Relaxed structures: Mg3Be3Zn2S8

Hydrostatic pressure was applied to Mg3Be3Zn2S8. The atoms and the lattice relaxed at each pressure.

Mg3Be3Zn2S8 (C2/m), unstable to distortion according to a learned potential, relaxed in PBE (VASP):
{"group": "C2/m", "cell": {"a": 24.797, "b": 3.476, "c": 6.61, "beta": 100.33}, "sites": [["Be", "2b", 0, 0.5, 0], ["Be", "4i", 0.1085, 0, 0.7399], ["Mg", "2c", 0, 0, 0.5], ["Mg", "4i", 0.1262, 0.5, 0.3192], ["S", "4i", 0.0502, 0, 0.2032], ["S", "4i", 0.0629, 0.5, 0.7579], ["S", "4i", 0.1707, 0, 0.59], ["S", "4i", 0.1993, 0.5, 0.1149], ["Zn", "4i", 0.2346, 0.5, 0.7973]]}

Mg3Be3Zn2S8 (C2/m), at 2 GPa, relaxed in PBE (VASP):
{"group": "C2/m", "cell": {"a": 24.219, "b": 3.441, "c": 6.536, "beta": 100.41}, "sites": [["Be", "2b", 0, 0.5, 0], ["Be", "4i", 0.1135, 0, 0.7484], ["Mg", "2c", 0, 0, 0.5], ["Mg", "4i", 0.1256, 0.5, 0.3227], ["S", "4i", 0.0499, 0, 0.2003], ["S", "4i", 0.0651, 0.5, 0.7522], ["S", "4i", 0.1754, 0, 0.5842], ["S", "4i", 0.1947, 0.5, 0.0965], ["Zn", "4i", 0.2388, 0.5, 0.7926]]}

Mg3Be3Zn2S8 (C2/m), at 4 GPa, relaxed in PBE (VASP):
{"group": "C2/m", "cell": {"a": 23.299, "b": 3.399, "c": 6.245, "beta": 98.15}, "sites": [["Be", "2b", 0, 0.5, 0], ["Be", "4i", 0.1275, 0, 0.7944], ["Mg", "2c", 0, 0, 0.5], ["Mg", "4i", 0.1226, 0.5, 0.3549], ["S", "4i", 0.0511, 0, 0.1823], ["S", "4i", 0.071, 0.5, 0.7163], ["S", "4i", 0.1835, 0.5, 0.0545], ["S", "4i", 0.1876, 0, 0.5749], ["Zn", "4i", 0.2493, 0, 0.2257]]}

Mg3Be3Zn2S8 (C2/m), at 8 GPa, relaxed in PBE (VASP):
{"group": "C2/m", "cell": {"a": 22.79, "b": 3.369, "c": 6.087, "beta": 96.8}, "sites": [["Be", "2b", 0, 0.5, 0], ["Be", "4i", 0.1277, 0, 0.8183], ["Mg", "2c", 0, 0, 0.5], ["Mg", "4i", 0.1217, 0.5, 0.3624], ["S", "4i", 0.0533, 0, 0.1757], ["S", "4i", 0.0692, 0.5, 0.7181], ["S", "4i", 0.182, 0.5, 0.0478], ["S", "4i", 0.1878, 0, 0.574], ["Zn", "4i", 0.2475, 0, 0.2341]]}
